Relaxed structures: Pt2Pd2Ni5

In Pt2Pd2Ni5, every Ni atom was replaced by Fe or Co. Each began in the structure of Pt2Pd2Ni5, and the atoms and the lattice relaxed within its symmetry.

Pt2Pd2Ni5 (C2/m), spin-polarized, relaxed in PBEsol (VASP):
{"group": "C2/m", "cell": {"a": 10.946, "b": 3.721, "c": 5.809, "beta": 108.48}, "sites": [["Ni", "2a", 0, 0, 0], ["Ni", "4i", 0.1668, 0.5, 0.9961], ["Ni", "4i", 0.2195, 0, 0.3197], ["Pd", "4i", 0.1197, 0, 0.6773], ["Pt", "4i", 0.0616, 0.5, 0.3218]]}
